Orthorhombic Ca3Pd2 from first principles

Ca3Pd2 was modelled from Ca3Ag2 (Immm) by replacing Ag by Pd.

Method
Structure relaxed by PBEsol in our DFT code. Relaxed separately: the hybrid HSE06 (our DFT code).

Computing times, on virtual CPUs of a shared AMD EPYC server
Method | k-points | One run
PBEsol (our DFT code) | 10×10×10 | 59 s on 1 CPU
r2SCAN (our DFT code) | 10×10×10 | 1.9 min on 1 CPU
MS0 (VASP) | 10×10×10 | not given
HSE06 (our DFT code) | 8×8×8 | 50 s on 8 CPUs
HISS (our DFT code) | 8×8×8 | 44 s on 8 CPUs
One run is the wall time to compute the 5-atom cell from scratch, at fixed geometry with those k-points, plus any analysis of its bands, orbitals and charges, which differs between methods.

The plasma energy is the unscreened one, from the bands' slopes on the Fermi surface, which was sampled on a fine grid of its own, and not on the k-mesh. It is not the plasmon's energy, which is shifted by transitions between bands. Among metals that have been measured, Drude fits to optical data mostly come within 10% of such values for simple and noble metals. They are up to about 40% lower for transition metals and their compounds, and lower still for strongly correlated ones. The mean over directions is a root mean square. The resistivity is only the part that phonons cause in a perfect, ordered crystal, by the Boltzmann equation with harmonic phonons and no thermal expansion. In tests, half of 74 compounds measured 1.1 to 2 times r2SCAN's value, or 1.2 to 2.1 times PBEsol's, in part from their defects. A quarter measured more, carbides often several times as much, and a few about a third less than was computed. The mean over directions is the inverse of the mean conductivity, and is near a polycrystal's value. HSE06 tends to make a metal's bands too wide and its moments too large, so a GGA is often nearer to measurement.

Properties
Formation energy (eV/atom): PBEsol gives −0.541, HSE06 gives −0.638
Volume per atom (Å³): PBEsol gives 24.61, HSE06 gives 26.33
Resistivity from phonons at 300 K (mean over directions), in μΩ cm: PBEsol gives 15.7
Drude plasma energy (mean over directions), in eV: PBEsol gives 4.03

It has no band gap in PBEsol. It has none in HSE06 or HISS either. r2SCAN in our DFT code disagrees on the resistivity from phonons at 300 K (mean over directions), giving 20.3 μΩ cm.

Stability
At 0 K, PBEsol finds no imaginary vibration in a supercell of 320 atoms.

Structure
The crystal is orthorhombic, Immm (No. 71), with a = 4.390 Å, b = 6.295 Å, c = 8.905 Å. Its sites are Ca 2a (0, 0, 0), 4j (0, 1/2, 0.198); Pd 4h (0, 0.212, 1/2).